Monoclinic SnZnTe2 from first principles

This crystal was modelled from SnGeTe2 (Pm; itself made from GeTe by substitution) by replacing Ge by Zn.

Structure relaxed by PBE in the program VASP. Relaxed separately: the machine-learned potential SevenNet-l3i5.

Computing times, on virtual CPUs of a shared server
Method | k-points | One run
PBE (VASP) | 8×8×6 | 3.1 min on 1 CPU
SevenNet-l3i5 | n/a | under 1 s on 1 CPU
One run is the wall time to compute the 4-atom cell from scratch, at fixed geometry with those k-points, plus any analysis of its bands, orbitals and charges, which differs between methods.

Property | PBE | SevenNet-l3i5
Formation energy (eV/atom) | −0.256 | −0.263
Volume per atom (Å³) | 33.78 | 34.13
Bulk modulus (GPa) | n/a | 17
Shear modulus (GPa) | n/a | 10
Debye temperature from elasticity (K) | n/a | 142
Highest TO phonon at Γ (cm⁻¹) | 190 | 188

It has no band gap in PBE.

At 0 K, PBE finds no imaginary vibration at the zone centre.

Monoclinic, Pm (No. 6), with a = 4.729 Å, b = 4.399 Å, c = 6.567 Å, β = 98.5°
Zn 1b (0.345, 1/2, 0.580)
Sn 1a (0.053, 0, 0.978)
Te 1a (0.081, 0, 0.441), 1b (0.605, 1/2, 0.960)

Zn has 3 Te at 2.62 to 2.63 Å; Sn has 6 Te at 3.02 to 3.55 Å.